Relaxed structures: Y2In2AlN5

In Y2In2AlN5, a fraction x of the Al atoms was replaced by Ga. Every composition used one cell of 20 atoms with 2 of these sites, and the atoms and the lattice relaxed.

Y2In2AlN5 (C2/m), relaxed in PBEsol (VASP):
{"group": "C2/m", "cell": {"a": 5.717, "b": 3.303, "c": 13.269, "beta": 98.23}, "sites": [["Al", "2a", 0, 0, 0], ["In", "4i", 0.2008, 0, 0.6023], ["N", "2d", 0, 0.5, 0.5], ["N", "4i", 0.0985, 0, 0.2955], ["N", "4i", 0.195, 0.5, 0.0843], ["Y", "4i", 0.1027, 0.5, 0.8087]]}

Y2In2GaN5 (C2/m), relaxed in PBEsol (VASP):
{"group": "C2/m", "cell": {"a": 5.773, "b": 3.335, "c": 13.226, "beta": 98.34}, "sites": [["Ga", "2a", 0, 0, 0], ["In", "4i", 0.2006, 0, 0.6021], ["N", "2d", 0, 0.5, 0.5], ["N", "4i", 0.0987, 0, 0.2958], ["N", "4i", 0.1963, 0.5, 0.088], ["Y", "4i", 0.1025, 0.5, 0.8082]]}
